Relaxed structures: Nb4VC2N3

In Nb4VC2N3, one V atom in 4 was replaced by Fe or Co. All runs used one cell of 40 atoms, in which the atoms and the lattice relaxed.

Nb4VC2N3 (P3m1), relaxed in vdW-DF3-opt1 (Quantum ESPRESSO):
{"group": "P3m1", "cell": {"a": 2.946, "c": 14.066}, "sites": [["C", "1b", "1/3", "2/3", 0.2098], ["C", "1b", "1/3", "2/3", 0.7994], ["N", "1b", "1/3", "2/3", 0.0041], ["N", "1b", "1/3", "2/3", 0.3942], ["N", "1b", "1/3", "2/3", 0.5937], ["Nb", "1a", 0, 0, 0.1066], ["Nb", "1a", 0, 0, 0.4935], ["Nb", "1a", 0, 0, 0.6984], ["Nb", "1a", 0, 0, 0.9009], ["V", "1a", 0, 0, 0.2993]]}

Nb4VC2N3 (P3m1), relaxed in r2SCAN+rVV10 (our DFT code):
{"group": "P3m1", "cell": {"a": 2.952, "c": 14.07}, "sites": [["C", "1c", "2/3", "1/3", 0.21], ["C", "1c", "2/3", "1/3", 0.7994], ["N", "1c", "2/3", "1/3", 0.0041], ["N", "1c", "2/3", "1/3", 0.3944], ["N", "1c", "2/3", "1/3", 0.5937], ["Nb", "1a", 0, 0, 0.1067], ["Nb", "1a", 0, 0, 0.4935], ["Nb", "1a", 0, 0, 0.6987], ["Nb", "1a", 0, 0, 0.9007], ["V", "1a", 0, 0, 0.2989]]}

Nb4VC2N3 (P3m1), relaxed in HSE12s (our DFT code):
{"group": "P3m1", "cell": {"a": 2.934, "c": 13.945}, "sites": [["C", "1b", "1/3", "2/3", 0.2106], ["C", "1b", "1/3", "2/3", 0.7993], ["N", "1b", "1/3", "2/3", 0.0043], ["N", "1b", "1/3", "2/3", 0.3944], ["N", "1b", "1/3", "2/3", 0.5938], ["Nb", "1a", 0, 0, 0.107], ["Nb", "1a", 0, 0, 0.4932], ["Nb", "1a", 0, 0, 0.6986], ["Nb", "1a", 0, 0, 0.9006], ["V", "1a", 0, 0, 0.2983]]}

Nb4VC2N3 (P3m1), relaxed in HSE06 (our DFT code):
{"group": "P3m1", "cell": {"a": 2.94, "c": 13.988}, "sites": [["C", "1b", "1/3", "2/3", 0.2102], ["C", "1b", "1/3", "2/3", 0.7994], ["N", "1b", "1/3", "2/3", 0.0042], ["N", "1b", "1/3", "2/3", 0.3943], ["N", "1b", "1/3", "2/3", 0.5939], ["Nb", "1a", 0, 0, 0.1069], ["Nb", "1a", 0, 0, 0.4934], ["Nb", "1a", 0, 0, 0.6987], ["Nb", "1a", 0, 0, 0.9005], ["V", "1a", 0, 0, 0.2985]]}

Fe substituting for V in Nb4VC2N3 (P3m1), 1 in 4, relaxed in r2SCAN (our DFT code):
{"group": "P3m1", "cell": {"a": 5.903, "c": 14.081}, "sites": [["C", "1a", 0, 0, 0.2007], ["C", "1a", 0, 0, 0.7888], ["C", "3d", 0, 0.5, 0.2008], ["C", "3d", 0.0023, 0.5011, 0.7881], ["Fe", "1c", "2/3", "1/3", 0.7005], ["N", "1a", 0, 0, 0.406], ["N", "1a", 0, 0, 0.606], ["N", "1a", 0, 0, 0.9958], ["N", "3d", 0.0056, 0.5028, 0.6065], ["N", "3d", 0.5006, 0.0011, 0.4073], ["N", "3d", 0.501, 0.0019, 0.9953], ["Nb", "1c", "2/3", "1/3", 0.0992], ["Nb", "1c", "2/3", "1/3", 0.302], ["Nb", "1c", "2/3", "1/3", 0.5086], ["Nb", "1c", "2/3", "1/3", 0.8924], ["Nb", "3d", 0.1653, 0.3306, 0.8936], ["Nb", "3d", 0.1658, 0.3315, 0.5068], ["Nb", "3d", 0.1668, 0.3336, 0.3015], ["Nb", "3d", 0.1669, 0.3337, 0.0995], ["V", "3d", 0.1699, 0.3399, 0.7006]]}

Fe substituting for V in Nb4VC2N3 (P3m1), 1 in 4, relaxed in PBEsol (our DFT code):
{"group": "P3m1", "cell": {"a": 5.861, "c": 14.0}, "sites": [["C", "1a", 0, 0, 0.2007], ["C", "1a", 0, 0, 0.7889], ["C", "3d", 0.0001, 0.5, 0.2008], ["C", "3d", 0.001, 0.5005, 0.7883], ["Fe", "1c", "2/3", "1/3", 0.7005], ["N", "1a", 0, 0, 0.4059], ["N", "1a", 0, 0, 0.6064], ["N", "1a", 0, 0, 0.9957], ["N", "3d", 0.0053, 0.5027, 0.6067], ["N", "3d", 0.5006, 0.0012, 0.4072], ["N", "3d", 0.5009, 0.0019, 0.9953], ["Nb", "1c", "2/3", "1/3", 0.0989], ["Nb", "1c", "2/3", "1/3", 0.3023], ["Nb", "1c", "2/3", "1/3", 0.5086], ["Nb", "1c", "2/3", "1/3", 0.8929], ["Nb", "3d", 0.1653, 0.3307, 0.8935], ["Nb", "3d", 0.1658, 0.3317, 0.5068], ["Nb", "3d", 0.1668, 0.3335, 0.3019], ["Nb", "3d", 0.1669, 0.3337, 0.0991], ["V", "3d", 0.169, 0.338, 0.7]]}

Fe substituting for V in Nb4VC2N3 (P3m1), 1 in 4, relaxed in vdW-DF3-opt1 (Quantum ESPRESSO):
{"group": "P3m1", "cell": {"a": 5.88, "c": 14.053}, "sites": [["C", "1a", 0, 0, 0.2007], ["C", "1a", 0, 0, 0.7888], ["C", "3d", 0.0001, 0.5, 0.2008], ["C", "3d", 0.0013, 0.5007, 0.7883], ["Fe", "1c", "2/3", "1/3", 0.7004], ["N", "1a", 0, 0, 0.4059], ["N", "1a", 0, 0, 0.6065], ["N", "1a", 0, 0, 0.9957], ["N", "3d", 0.0053, 0.5027, 0.6068], ["N", "3d", 0.5006, 0.0012, 0.4072], ["N", "3d", 0.5009, 0.0019, 0.9953], ["Nb", "1c", "2/3", "1/3", 0.099], ["Nb", "1c", "2/3", "1/3", 0.3022], ["Nb", "1c", "2/3", "1/3", 0.5086], ["Nb", "1c", "2/3", "1/3", 0.8928], ["Nb", "3d", 0.1653, 0.3307, 0.8935], ["Nb", "3d", 0.1658, 0.3317, 0.5068], ["Nb", "3d", 0.1668, 0.3335, 0.3018], ["Nb", "3d", 0.1669, 0.3337, 0.0992], ["V", "3d", 0.1691, 0.3383, 0.7001]]}

Fe substituting for V in Nb4VC2N3 (P3m1), 1 in 4, relaxed in r2SCAN+rVV10 (our DFT code):
{"group": "P3m1", "cell": {"a": 5.891, "c": 14.063}, "sites": [["C", "1a", 0, 0, 0.2007], ["C", "1a", 0, 0, 0.7887], ["C", "3d", 0, 0.5, 0.2008], ["C", "3d", 0.0022, 0.5011, 0.788], ["Fe", "1c", "2/3", "1/3", 0.7004], ["N", "1a", 0, 0, 0.4061], ["N", "1a", 0, 0, 0.6062], ["N", "1a", 0, 0, 0.9958], ["N", "3d", 0.0053, 0.5026, 0.6067], ["N", "3d", 0.5006, 0.0011, 0.4072], ["N", "3d", 0.5009, 0.0019, 0.9953], ["Nb", "1c", "2/3", "1/3", 0.0991], ["Nb", "1c", "2/3", "1/3", 0.302], ["Nb", "1c", "2/3", "1/3", 0.5086], ["Nb", "1c", "2/3", "1/3", 0.8925], ["Nb", "3d", 0.1653, 0.3307, 0.8936], ["Nb", "3d", 0.1658, 0.3315, 0.5068], ["Nb", "3d", 0.1668, 0.3336, 0.3016], ["Nb", "3d", 0.1669, 0.3337, 0.0995], ["V", "3d", 0.1698, 0.3395, 0.7005]]}

Fe substituting for V in Nb4VC2N3 (P3m1), 1 in 4, relaxed in HSE06 (our DFT code):
{"group": "P3m1", "cell": {"a": 5.865, "c": 13.994}, "sites": [["C", "1a", 0, 0, 0.2007], ["C", "1a", 0, 0, 0.7887], ["C", "3d", 0.0057, 0.5029, 0.7877], ["C", "3d", 0.5, 0, 0.2007], ["Fe", "1c", "2/3", "1/3", 0.699], ["N", "1a", 0, 0, 0.4061], ["N", "1a", 0, 0, 0.6065], ["N", "1a", 0, 0, 0.9963], ["N", "3d", 0.0053, 0.5026, 0.6067], ["N", "3d", 0.5005, 0.0011, 0.4069], ["N", "3d", 0.5009, 0.0019, 0.9955], ["Nb", "1c", "2/3", "1/3", 0.099], ["Nb", "1c", "2/3", "1/3", 0.3019], ["Nb", "1c", "2/3", "1/3", 0.5083], ["Nb", "1c", "2/3", "1/3", 0.8917], ["Nb", "3d", 0.1655, 0.3311, 0.8943], ["Nb", "3d", 0.1659, 0.3318, 0.5067], ["Nb", "3d", 0.1668, 0.3336, 0.3015], ["Nb", "3d", 0.1668, 0.3336, 0.0998], ["V", "3d", 0.1715, 0.343, 0.7008]]}

Co substituting for V in Nb4VC2N3 (P3m1), 1 in 4, spin-polarized, relaxed in r2SCAN (our DFT code):
{"group": "P3m1", "cell": {"a": 5.922, "c": 14.072}, "sites": [["C", "1a", 0, 0, 0.2006], ["C", "1a", 0, 0, 0.7888], ["C", "3d", 0.0149, 0.5075, 0.7906], ["C", "3d", 0.5003, 0.0007, 0.2007], ["Co", "1c", "2/3", "1/3", 0.7036], ["N", "1a", 0, 0, 0.4052], ["N", "1a", 0, 0, 0.6056], ["N", "1a", 0, 0, 0.9975], ["N", "3d", 0.0145, 0.5072, 0.6035], ["N", "3d", 0.5005, 0.001, 0.407], ["N", "3d", 0.5006, 0.0012, 0.9952], ["Nb", "1c", "2/3", "1/3", 0.0989], ["Nb", "1c", "2/3", "1/3", 0.302], ["Nb", "1c", "2/3", "1/3", 0.5097], ["Nb", "1c", "2/3", "1/3", 0.8912], ["Nb", "3d", 0.1652, 0.3303, 0.8939], ["Nb", "3d", 0.1662, 0.3324, 0.5064], ["Nb", "3d", 0.1667, 0.3334, 0.3014], ["Nb", "3d", 0.1669, 0.3337, 0.0996], ["V", "3d", 0.1724, 0.3447, 0.7006]]}

Co substituting for V in Nb4VC2N3 (P3m1), 1 in 4, spin-polarized, relaxed in PBEsol (our DFT code):
{"group": "P3m1", "cell": {"a": 5.872, "c": 13.994}, "sites": [["C", "1a", 0, 0, 0.2007], ["C", "1a", 0, 0, 0.7886], ["C", "3d", 0.0062, 0.5031, 0.7891], ["C", "3d", 0.5002, 0.0004, 0.2009], ["Co", "1c", "2/3", "1/3", 0.705], ["N", "1a", 0, 0, 0.405], ["N", "1a", 0, 0, 0.6061], ["N", "1a", 0, 0, 0.9963], ["N", "3d", 0.0133, 0.5066, 0.6041], ["N", "3d", 0.5007, 0.0014, 0.4073], ["N", "3d", 0.5009, 0.0019, 0.9953], ["Nb", "1c", "2/3", "1/3", 0.0992], ["Nb", "1c", "2/3", "1/3", 0.3026], ["Nb", "1c", "2/3", "1/3", 0.5101], ["Nb", "1c", "2/3", "1/3", 0.8934], ["Nb", "3d", 0.1652, 0.3304, 0.8935], ["Nb", "3d", 0.166, 0.3321, 0.5066], ["Nb", "3d", 0.1667, 0.3335, 0.3019], ["Nb", "3d", 0.1668, 0.3337, 0.0992], ["V", "3d", 0.1704, 0.3409, 0.6999]]}

Co substituting for V in Nb4VC2N3 (P3m1), 1 in 4, spin-polarized, relaxed in r2SCAN+rVV10 (our DFT code):
{"group": "P3m1", "cell": {"a": 5.909, "c": 14.055}, "sites": [["C", "1a", 0, 0, 0.2006], ["C", "1a", 0, 0, 0.7886], ["C", "3d", 0.0143, 0.5072, 0.7904], ["C", "3d", 0.5003, 0.0007, 0.2007], ["Co", "1c", "2/3", "1/3", 0.7035], ["N", "1a", 0, 0, 0.4052], ["N", "1a", 0, 0, 0.6059], ["N", "1a", 0, 0, 0.9975], ["N", "3d", 0.0141, 0.5071, 0.6037], ["N", "3d", 0.5005, 0.001, 0.407], ["N", "3d", 0.5006, 0.0012, 0.9952], ["Nb", "1c", "2/3", "1/3", 0.0989], ["Nb", "1c", "2/3", "1/3", 0.3021], ["Nb", "1c", "2/3", "1/3", 0.5097], ["Nb", "1c", "2/3", "1/3", 0.8913], ["Nb", "3d", 0.1652, 0.3304, 0.8939], ["Nb", "3d", 0.1662, 0.3324, 0.5064], ["Nb", "3d", 0.1667, 0.3334, 0.3014], ["Nb", "3d", 0.1669, 0.3337, 0.0995], ["V", "3d", 0.1721, 0.3442, 0.7006]]}

Co substituting for V in Nb4VC2N3 (P3m1), 1 in 4, spin-polarized, relaxed in HSE06 (our DFT code) (doubtful):
{"group": "P3m1", "cell": {"a": 5.893, "c": 13.985}, "sites": [["C", "1a", 0, 0, 0.2005], ["C", "1a", 0, 0, 0.7881], ["C", "3d", 0.0227, 0.5114, 0.7916], ["C", "3d", 0.5005, 0.0009, 0.2007], ["Co", "1c", "2/3", "1/3", 0.7026], ["N", "1a", 0, 0, 0.405], ["N", "1a", 0, 0, 0.6057], ["N", "1a", 0, 0, 0.9983], ["N", "3d", 0.0182, 0.5091, 0.603], ["N", "3d", 0.5002, 0.0004, 0.995], ["N", "3d", 0.5004, 0.0009, 0.4069], ["Nb", "1c", "2/3", "1/3", 0.099], ["Nb", "1c", "2/3", "1/3", 0.302], ["Nb", "1c", "2/3", "1/3", 0.5096], ["Nb", "1c", "2/3", "1/3", 0.8903], ["Nb", "3d", 0.1646, 0.3291, 0.8943], ["Nb", "3d", 0.166, 0.332, 0.5062], ["Nb", "3d", 0.1661, 0.3322, 0.3013], ["Nb", "3d", 0.1673, 0.3347, 0.0997], ["V", "3d", 0.1748, 0.3495, 0.7008]]}
